Crystal record: Te2SiO6 (P21/c)

Te2SiO6 was derived from Te2GeO6 (P21/c) by replacing Ge by Ti, then replacing Ti by Si.

Method
PBEsol: plane-wave DFT (VASP), gave the structure
MACE-MPA-0: machine-learned potential, relaxed for itself

Computing times, on virtual CPUs of a shared server
Method | k-points | One run
PBEsol (VASP) | 5×3×3 | 3.5 min on 2 CPUs
MACE-MPA-0 | n/a | under 1 s on 1 CPU
One run is the wall time to compute the 18-atom cell from scratch, at fixed geometry with those k-points, plus any analysis of its bands, orbitals and charges, which differs between methods.

Spin-orbit coupling is left out of the properties listed below, though the crystal holds Te. In PBEsol, the conduction edge lies off the points of symmetry and was only roughly located, which at times puts the electron mass 10% or more off. In PBEsol, the valence edge lies off the points of symmetry and was only roughly located, which at times puts the hole mass 10% or more off.

Structure
The crystal is monoclinic (P21/c). Its primitive cell in extended XYZ format, in Å:
18
Lattice="5.0922 0 -0.0005 0 6.7401 0 -4.9152 0 7.1204" pbc="T T T"
O 2.287 3.875 1.691
O -2.11 2.865 5.429
O -3.274 4.82 6.55
O 0.993 1.45 4.13
O -0.17 6.235 5.251
O -3.871 2.388 7.107
O 1.59 5.758 3.573
O 4.048 4.352 0.013
O -1.413 0.982 3.547
O 3.451 1.92 0.57
O -0.816 5.29 2.99
O 0.347 0.505 1.869
Si 0.088 0 3.56
Si 2.546 3.37 0
Te -2.539 1.022 5.128
Te 2.716 5.718 1.992
Te -0.081 2.348 1.568
Te 0.258 4.392 5.552

Properties
Property | PBEsol | MACE-MPA-0
Band gap (eV) | 3.51 | n/a
Formation energy (eV/atom) | −1.676 | −1.736
Volume per atom (Å³) | 13.58 | 14.75
Bulk modulus (GPa) | n/a | 39
Harmonic-mean electron mass (m_e) | 0.969 | n/a
Harmonic-mean hole mass (m_e) | 1.68 | n/a

In PBEsol the gap is indirect; the valence edge is mainly O p; the conduction edge is mainly Te p and O p.

Stability
At 0 K, MACE-MPA-0 finds no imaginary vibration in a supercell of 36 atoms.